Relaxed structures: NiPtBi2O8

In NiPtBi2O8, one Bi atom in 4 was replaced by Zr, Sn or Sb. All runs used one cell of 24 atoms, in which the atoms and the lattice relaxed.

Zr substituting for Bi in NiPtBi2O8 (P2/m), 1 in 4, spin-polarized, relaxed in r2SCAN:
24
Lattice="-4.6432 0 4.6428 0 -6.5741 0 4.6341 0 4.7023" pbc="T T T"
Zr 0 -4.994 0
Bi 0 -1.641 0
O 1.418 -4.88 1.522
O 1.422 -1.65 1.555
Pt -2.322 -3.285 2.321
Ni -2.322 -0.022 2.321
Ni 2.317 -6.52 2.351
Pt 2.317 -3.303 2.351
O -1.426 -4.916 3.12
O -1.421 -1.665 3.117
O 1.012 -6.556 3.744
O -3.65 -0.005 3.721
O -3.667 -3.328 3.763
O 1.006 -3.285 3.811
Bi -0.005 -4.947 4.673
Bi -0.005 -1.608 4.673
O -1.015 -3.285 5.534
O -1.021 -6.556 5.601
O 3.658 -3.328 5.582
O 3.641 -0.005 5.625
O 1.417 -4.916 6.225
O 1.412 -1.665 6.229
O -1.427 -4.88 7.823
O -1.431 -1.65 7.79

Zr substituting for Bi in NiPtBi2O8 (P2/m), 1 in 4, spin-polarized, relaxed in PBEsol (doubtful):
24
Lattice="-4.6338 0 4.6619 0 -6.5198 0 4.6617 0 4.7587" pbc="T T T"
Zr 0 -4.952 0
Bi 0 -1.602 0
O 1.443 -4.915 1.573
O 1.475 -1.578 1.618
Pt -2.317 -3.273 2.331
Ni -2.317 -0.003 2.331
Ni 2.331 -6.493 2.379
Pt 2.331 -3.276 2.379
O -1.4 -4.898 3.086
O -1.425 -1.635 3.094
O 1.075 -6.509 3.745
O -3.575 -6.438 3.701
O -3.644 -3.347 3.768
O 1.071 -3.262 3.863
Bi 0.014 -4.921 4.71
Bi 0.014 -1.592 4.71
O -1.043 -3.262 5.558
O -1.047 -6.509 5.676
O 3.603 -6.438 5.72
O 3.672 -3.347 5.653
O 1.428 -4.898 6.335
O 1.453 -1.635 6.327
O -1.415 -4.915 7.847
O -1.448 -1.578 7.802

Sn substituting for Bi in NiPtBi2O8 (P2/m), 1 in 4, spin-polarized, relaxed in r2SCAN:
24
Lattice="-4.639 0 4.6392 0 -6.5424 0 4.6146 0 4.6836" pbc="T T T"
Sn 0 -4.926 0
Bi 0 -1.602 0
O 1.396 -4.889 1.522
O 1.414 -1.653 1.554
Ni -2.319 -6.533 2.32
Ni 2.307 -6.513 2.342
Pt -2.319 -3.279 2.32
Pt 2.307 -3.296 2.342
O -1.42 -4.896 3.111
O -1.426 -1.652 3.111
O -3.651 -6.504 3.73
O 1.011 -6.541 3.739
O -3.661 -3.307 3.777
O 1 -3.278 3.801
Bi -0.012 -4.936 4.661
Bi -0.012 -1.612 4.661
O -1.024 -3.278 5.522
O 3.637 -3.307 5.546
O -1.035 -6.541 5.584
O 3.627 -6.504 5.593
O 1.396 -4.896 6.212
O 1.401 -1.652 6.212
O -1.42 -4.889 7.801
O -1.438 -1.653 7.769

Sn substituting for Bi in NiPtBi2O8 (P2/m), 1 in 4, spin-polarized, relaxed in PBEsol:
24
Lattice="-4.5987 0 4.6354 0 -6.533 0 4.6204 0 4.7256" pbc="T T T"
Sn 0 -4.92 0
Bi 0 -1.596 0
O 1.351 -4.893 1.612
O 1.369 -1.642 1.657
Ni -2.299 -6.518 2.318
Pt -2.299 -3.278 2.318
Ni 2.31 -6.514 2.363
Pt 2.31 -3.288 2.363
O -1.348 -4.907 3.016
O -1.369 -1.632 3.026
O -3.539 -6.478 3.756
O 1.127 -6.532 3.783
O -3.557 -3.313 3.831
O 1.116 -3.274 3.897
Bi 0.011 -4.937 4.68
Bi 0.011 -1.603 4.68
O -1.095 -3.274 5.464
O 3.579 -3.313 5.53
O -1.106 -6.532 5.578
O 3.561 -6.478 5.605
O 1.37 -4.907 6.345
O 1.39 -1.632 6.335
O -1.329 -4.893 7.749
O -1.347 -1.642 7.704

Sb substituting for Bi in NiPtBi2O8 (P2/m), 1 in 4, spin-polarized, relaxed in r2SCAN:
24
Lattice="-4.6909 0 4.6805 0 -6.544 0 4.595 0 4.6542" pbc="T T T"
Sb 0 -4.919 0
Bi 0 -1.585 0
O 1.37 -4.877 1.462
O 1.414 -1.662 1.523
Ni -2.345 -6.533 2.34
Ni 2.298 -6.526 2.327
Pt -2.345 -3.307 2.34
Pt 2.298 -3.287 2.327
O -1.445 -4.906 3.135
O -1.459 -1.668 3.13
O 0.956 -0.003 3.749
O -3.737 -6.437 3.794
O -3.724 -3.347 3.8
O 0.964 -3.28 3.783
Bi -0.048 -4.944 4.667
Bi -0.048 -1.611 4.667
O 3.641 -6.437 5.541
O 3.628 -3.347 5.535
O -1.06 -3.28 5.552
O -1.051 -0.003 5.585
O 1.349 -4.906 6.2
O 1.363 -1.668 6.205
O -1.509 -1.662 7.811
O -1.466 -4.877 7.873

Sb substituting for Bi in NiPtBi2O8 (P2/m), 1 in 4, spin-polarized, relaxed in PBEsol (doubtful):
24
Lattice="-4.63 0 4.632 0 -6.5723 0 4.6273 0 4.6981" pbc="T T T"
Sb 0 -4.939 0
Bi 0 -1.592 0
O 1.393 -4.925 1.508
O 1.449 -1.651 1.579
Ni -2.315 -6.528 2.316
Pt -2.315 -3.322 2.316
Pt 2.314 -3.299 2.349
Ni 2.314 -0.014 2.349
O -1.427 -4.944 3.081
O -1.449 -1.645 3.081
O -3.636 -6.448 3.716
O 1.05 -0.008 3.704
O -3.661 -3.374 3.766
O 1.023 -3.295 3.808
Bi -0.001 -4.974 4.665
Bi -0.001 -1.616 4.665
O -1.026 -3.295 5.522
O 3.633 -6.448 5.614
O 3.658 -3.374 5.565
O -1.052 -0.008 5.626
O 1.425 -4.944 6.249
O 1.446 -1.645 6.249
O -1.395 -4.925 7.822
O -1.452 -1.651 7.751
